Computed properties of Ag2Ni3 (R-3m)

This crystal was built from Ag2Cu3 (R-3m; itself made from Cu by substitution) by replacing Cu by Ni.

PBEsol: plane-wave DFT (VASP), gave the structure
MACE-MPA-0: machine-learned potential, relaxed for itself
r2SCAN: meta-GGA DFT (VASP), at the PBEsol geometry
AM05: plane-wave DFT (Quantum ESPRESSO), at the PBEsol geometry

Computing times, on virtual CPUs of a shared AMD EPYC server
Method | k-points | One run
PBEsol (VASP) | 15×15×15 | not given
AM05 (Quantum ESPRESSO) | 15×15×15 | 13 min on 16 CPUs
r2SCAN (VASP) | 15×15×15 | not given
MACE-MPA-0 | n/a | under 1 s on 1 CPU
One run is the wall time to compute the 5-atom cell from scratch, at fixed geometry with those k-points, plus any analysis of its bands, orbitals and charges, which differs between methods.

The density of states is a broadened average over interpolated bands, and can be 20% or more from the value at the Fermi level itself. The spins were started parallel, and another order may lie lower.

The crystal is trigonal (R-3m). Its primitive cell in fractional coordinates:
a, b, c = 2.658, 2.658, 10.738 Å; α, β, γ = 97.11°, 97.11°, 60°
Ni 0.3919 0.3919 0.1756
Ni 0 0 0
Ni 0.6081 0.6081 0.8244
Ag 0.7943 0.7943 0.383
Ag 0.2057 0.2057 0.617

At 0 K, MACE-MPA-0 finds no imaginary vibration in a supercell of 80 atoms. In PBEsol it is unstable against its elements.

Property | Method and value
Formation energy (eV/atom) | PBEsol gives 0.203, MACE-MPA-0 gives 0.217
Spin moment per atom (μB) | PBEsol gives 0.32, r2SCAN gives 0.40, AM05 gives 0.00
Volume per atom (Å³) | PBEsol gives 13.01, MACE-MPA-0 gives 13.82
Bulk modulus (GPa) | MACE-MPA-0 gives 135
Density of states at E_F (states/eV per atom) | PBEsol gives 1.22, r2SCAN gives 0.83, AM05 gives 1.87

It has no band gap in PBEsol, and the states at the Fermi level are mainly Ni d. In Quantum ESPRESSO, PBEsol converged to another spin state.